Monoclinic La2Ni4Sb2CN from first principles

La2Ni4Sb2CN was built from LaNi2SbN (Cmcm) by replacing 50% of the N by C in an ordered pattern.

The DFT code relaxed the cell in r2SCAN, with the DFT code's soft PAW datasets, plane waves to 500 eV, Gaussian smearing of 0.1 eV. A copy was also relaxed with the hybrid HSE06 and PBEsol.

Computing times, on virtual CPUs of a shared AMD EPYC server
Method | k-points | One run
r2SCAN | 8×8×4 | 98 s on 1 CPU
PBEsol | 8×8×4 | 66 s on 1 CPU
r2SCAN+rVV10 | 8×8×4 | 78 s on 1 CPU
HSE06 | 8×8×4 | 1.8 min on 8 CPUs
HSE03 | 8×8×4 | 1.8 min on 8 CPUs
PBEsol+DMFT (w2dynamics) | 10×10×6 | not given
One run is the wall time to compute the 10-atom cell from scratch, at fixed geometry with those k-points, plus any analysis of its bands, orbitals and charges, which differs between methods. DMFT's k-points and times are for primitive cells, which can have fewer atoms, and one run covers its bands and all the iterations of its loop.

The properties listed below are for a state with no moment on Ni. The formation energy's elemental references include diamond-cubic C. HSE06 tends to make a metal's bands too wide and its moments too large, so a GGA is often nearer to measurement. The density of states is a broadened average over interpolated bands, and can be 20% or more from the value at the Fermi level itself.

The crystal is monoclinic (C2/m). Its primitive cell in extended XYZ format, in Å:
10
Lattice="1.9803 -6.0132 0.0418 1.9803 6.0132 -0.0418 0 -0.049 6.9724" pbc="T T T"
C 0 0 0
N 0 -0.025 3.486
Ni 1.98 -4.301 0.437
Ni 1.98 4.252 6.535
Ni 1.98 4.141 3.912
Ni 1.98 -4.19 3.061
Sb 1.98 2.767 1.695
Sb 1.98 -2.816 5.277
La 1.98 -0.538 1.857
La 1.98 0.489 5.116

At 0 K, PBEsol finds no imaginary vibration at the zone centre, though the machine-learned potential MACE-MPA-0 finds a vibration that is very soft or unstable.

Property | Method and value
Formation energy (eV/atom) | r2SCAN gives −0.557, HSE06 gives −0.504, PBEsol gives −0.531
Volume per atom (Å³) | r2SCAN gives 16.60, HSE06 gives 16.42, PBEsol gives 16.12
Bulk modulus (GPa) | r2SCAN gives 115, PBEsol gives 124
Density of states within 0.4 eV of E_F (states/eV per atom) | r2SCAN gives 0.68, HSE06 gives 0.39, PBEsol gives 0.73
Shear modulus (GPa) | r2SCAN gives 49, PBEsol gives 48

It has no band gap in r2SCAN. It has none in HSE06 or HSE03 either. Dynamical mean-field theory (PBEsol+DMFT in w2dynamics; U = 8.9 eV and J = 0.93 eV on Ni d; a static U of 6 eV on N p and 2 eV on Sb p; no 4f states) describes the paramagnet at 600 K. Such results depend on U and J, and some true Mott insulators stay metals. The paramagnet is a Fermi liquid. It has a mass enhancement of 1.3 and no large unscreened d moment.